Relaxed structures: Zr2TiGeO8

In Zr2TiGeO8, every Ge atom was replaced by Si or Hf. Each began in the structure of Zr2TiGeO8, and the atoms and the lattice relaxed within its symmetry.

Zr2TiGeO8 (C222), relaxed in r2SCAN:
{"group": "C222", "cell": {"a": 5.459, "b": 10.157, "c": 5.459}, "sites": [["Ge", "2a", 0, 0, 0], ["O", "4g", 0, 0.1858, 0], ["O", "4h", 0, 0.308, 0.5], ["O", "8l", 0.2474, 0.0346, 0.2462], ["Ti", "2c", 0, 0.5, 0.5], ["Zr", "4k", 0.25, 0.25, 0.2494]]}

Zr2TiSiO8 (C222), relaxed in PBEsol:
{"group": "C222", "cell": {"a": 5.379, "b": 9.951, "c": 5.385}, "sites": [["O", "4g", 0, 0.1781, 0], ["O", "4h", 0, 0.3066, 0.5], ["O", "8l", 0.2421, 0.0296, 0.2399], ["Si", "2a", 0, 0, 0], ["Ti", "2c", 0, 0.5, 0.5], ["Zr", "4k", 0.25, 0.25, 0.2457]]}

Zr2TiHfO8 (C222), relaxed in r2SCAN:
{"group": "C222", "cell": {"a": 5.575, "b": 10.425, "c": 5.582}, "sites": [["Hf", "2a", 0, 0, 0], ["O", "4g", 0, 0.2, 0], ["O", "4h", 0, 0.306, 0.5], ["O", "8l", 0.2434, 0.4584, 0.2585], ["Ti", "2c", 0, 0.5, 0.5], ["Zr", "4k", 0.25, 0.25, 0.255]]}

Zr2TiHfO8 (C222), held on the lattice of Zr2TiGeO8, relaxed in r2SCAN:
{"group": "C222", "cell": {"a": 5.459, "b": 10.157, "c": 5.46}, "sites": [["Hf", "2a", 0, 0, 0], ["O", "4g", 0, 0.2024, 0], ["O", "4h", 0, 0.3049, 0.5], ["O", "8l", 0.2434, 0.461, 0.2586], ["Ti", "2c", 0, 0.5, 0.5], ["Zr", "4k", 0.25, 0.25, 0.2552]]}

Zr2TiHfO8 (C222), held on the lattice of Zr2TiGeO8, relaxed in PBEsol:
{"group": "C222", "cell": {"a": 5.449, "b": 10.161, "c": 5.448}, "sites": [["Hf", "2a", 0, 0, 0], ["O", "4g", 0, 0.2023, 0], ["O", "4h", 0, 0.3051, 0.5], ["O", "8l", 0.2433, 0.4604, 0.2587], ["Ti", "2c", 0, 0.5, 0.5], ["Zr", "4k", 0.25, 0.25, 0.2552]]}
